Relaxed structures: FeCoPt2

The amount of Ni in FeCoPt2 was varied, by putting it in place of one Co atom (next to 2 Co, 2 Fe and 8 Pt) in cells of 32 and 16 atoms. In each cell the atoms and the lattice relaxed.

FeCoPt2 (Cmmm), spin-polarized, relaxed in PBEsol:
{"group": "Cmmm", "cell": {"a": 5.354, "b": 29.49, "c": 2.678}, "sites": [["Co", "4i", 0, 0.2495, 0], ["Co", "4i", 0, 0.3743, 0], ["Fe", "2a", 0, 0, 0], ["Fe", "2b", 0, 0.5, 0], ["Fe", "4i", 0, 0.1256, 0], ["Pt", "8q", 0.2486, 0.4366, 0.5], ["Pt", "8q", 0.2487, 0.3118, 0.5]]}

Ni substituting for Co (next to 2 Co, 2 Fe and 8 Pt) in FeCoPt2 (Cmmm), 12.5% Ni, spin-polarized, relaxed in PBEsol:
32
Lattice="0 0 -5.3589 5.3578 0 0 2.6789 -14.7123 2.6794" pbc="T T T"
Pt 1.346 -5.538 -4.021
Pt 4.012 -5.538 -4.021
Pt 1.348 -1.862 -4.018
Pt 4.01 -1.862 -4.018
Fe 2.679 -11.016 -2.679
Co 5.358 -11.014 -2.679
Co 2.679 -7.365 -2.679
Co 5.358 -7.337 -2.679
Ni 2.679 -3.713 -2.679
Fe 5.358 -3.699 -2.679
Fe 0 0.001 -2.679
Fe 2.679 0 -2.679
Pt 4.025 -12.849 -1.34
Pt 6.69 -12.849 -1.34
Pt 4.026 -9.175 -1.339
Pt 6.69 -9.175 -1.339
Pt 1.346 -5.538 -1.338
Pt 4.012 -5.538 -1.338
Pt 1.348 -1.862 -1.34
Pt 4.01 -1.862 -1.34
Fe 2.679 -11.015 0
Co 5.358 -11.012 0
Co 2.679 -7.374 0
Co 5.358 -7.323 0
Co 2.679 -3.7 0
Fe 5.358 -3.692 0
Fe 5.358 -0.02 0
Pt 4.025 -12.849 1.34
Pt 6.69 -12.849 1.34
Pt 4.026 -9.175 1.339
Pt 6.69 -9.175 1.339
Fe 5.358 -14.711 2.679

Ni substituting for Co (next to 2 Co, 2 Fe and 8 Pt) in FeCoPt2 (Cmmm), 25% Ni, spin-polarized, relaxed in PBEsol:
16
Lattice="0 0 -2.6798 -5.3614 0 0 -2.6807 14.6924 0" pbc="T T T"
Pt -4.015 1.859 -1.34
Pt -1.347 1.859 -1.34
Pt -4.013 5.531 -1.34
Pt -1.348 5.531 -1.34
Pt -6.697 9.162 -1.34
Pt -4.026 9.162 -1.34
Pt -6.692 12.833 -1.34
Pt -4.031 12.833 -1.34
Fe -2.681 0.002 0
Fe -5.361 3.692 0
Co -2.681 3.695 0
Co -5.361 7.336 0
Co -2.681 7.382 0
Ni -5.361 10.986 0
Fe -2.681 11.003 0
Fe -2.681 14.673 0
